Relaxed structures: Zr3NbC4

One point defect at a time was put into Zr3NbC4: Zr vacancy (site 1 of 2); Nb vacancy. The perfect cell has 32 atoms. Its lattice was held, and the atoms relaxed.

A neutral Zr vacancy (site 1 of 2) in Zr3NbC4 (R-3m), 32-atom cell, relaxed in PBE (VASP):
{"group": "R3m", "cell": {"a": 6.573, "c": 32.242}, "sites": [["C", "3a", 0, 0, 0.1269], ["C", "3a", 0, 0, 0.3765], ["C", "3a", 0, 0, 0.6247], ["C", "3a", 0, 0, 0.8718], ["C", "9b", 0.0005, 0.5002, 0.8728], ["C", "9b", 0.0061, 0.5031, 0.1303], ["C", "9b", 0.1671, 0.3342, 0.9569], ["C", "9b", 0.1725, 0.3449, 0.7076], ["Nb", "3a", 0, 0, 0.4997], ["Nb", "9b", 0.007, 0.5035, 0.4985], ["Zr", "3a", 0, 0, 0.2487], ["Zr", "3a", 0, 0, 0.9994], ["Zr", "9b", 0.0007, 0.5003, 0.2489], ["Zr", "9b", 0.0028, 0.5014, 0.7506], ["Zr", "9b", 0.1685, 0.3371, 0.3348]]}

A neutral Nb vacancy in Zr3NbC4 (R-3m), 32-atom cell, relaxed in PBE (VASP):
{"group": "R-3m", "cell": {"a": 6.573, "c": 32.242}, "sites": [["C", "6c", 0, 0, 0.1232], ["C", "6c", 0, 0, 0.3719], ["C", "18h", 0.0013, 0.5007, 0.1243], ["C", "18h", 0.0158, 0.5079, 0.3729], ["Nb", "9e", 0, 0.5, 0], ["Zr", "3b", 0, 0, 0.5], ["Zr", "6c", 0, 0, 0.2504], ["Zr", "9d", 0, 0.5, 0.5], ["Zr", "18h", 0.0034, 0.5017, 0.747]]}
